Monoclinic Pb4BeS4Se from first principles

Pb4BeS4Se was derived from Pb4CdS4Se (Cm; itself made from PbS by substitution) by replacing Cd by Be.

How was it computed?
We optimised the atoms and lattice with plane-wave PBEsol in VASP, keeping the symmetry. We then ran the hybrid HSE06@PBE (GPAW) on the result.

Computing times, on virtual CPUs of a shared server
Method | k-points | One run
PBEsol (VASP) | 6×6×6 | not given
GLLB-SC (GPAW) | 6×6×6 | 4.2 min on 6 CPUs
HSE06@PBE (GPAW) | 3×3×3 | 6.6 min on 4 CPUs
One run is the wall time to compute the 10-atom cell from scratch, at fixed geometry with those k-points, plus any analysis of its bands, orbitals and charges, which differs between methods.

An atom moved by 1.0 Å as the cell relaxed, so its bonds may not be those that it was built with. The HSE06@PBE k-mesh misses a band edge, which was reached by a step of 0.12 eV along the PBEsol bands. Spin-orbit coupling is left out of the properties listed below, though the crystal holds Pb. The formation energy's elemental references include the S8 molecule.

Where are the atoms?
data_Pb4BeS4Se
_symmetry_space_group_name_H-M 'Cm'
_symmetry_Int_Tables_number 8
_cell_length_a 14.503
_cell_length_b 4.008
_cell_length_c 10.364
_cell_angle_alpha 90
_cell_angle_beta 123.55
_cell_angle_gamma 90
loop_
_atom_site_label
_atom_site_fract_x
_atom_site_fract_y
_atom_site_fract_z
S1 0.5691 0 0.9416
S2 0.219 0 0.3252
S3 0.7894 0 0.7087
S4 0.3101 0 0.9918
Se1 0.0511 0 0.5665
Be1 0.2328 0 0.7552
Pb1 0.9879 0 0.0298
Pb2 0.6237 0 0.4031
Pb3 0.7846 0 0.1569
Pb4 0.4323 0 0.6211

What is known of its stability?
At 0 K, the machine-learned potential PET-OMat-S finds no imaginary vibration in a supercell of 80 atoms.

What does the calculation predict?
Property | PBEsol | HSE06@PBE
Band gap (eV) | 0.67 | 1.16
Formation energy (eV/atom) | −0.519 | n/a
Volume per atom (Å³) | 25.10 | n/a

In PBEsol the gap is indirect; the valence edge is mainly S p, Se p and Pb s. GLLB-SC in the program GPAW disagrees on the band gap, giving 1.52 eV. Local-orbital PBE in the program SIESTA disagrees on the volume per atom, giving 27.19 Å³.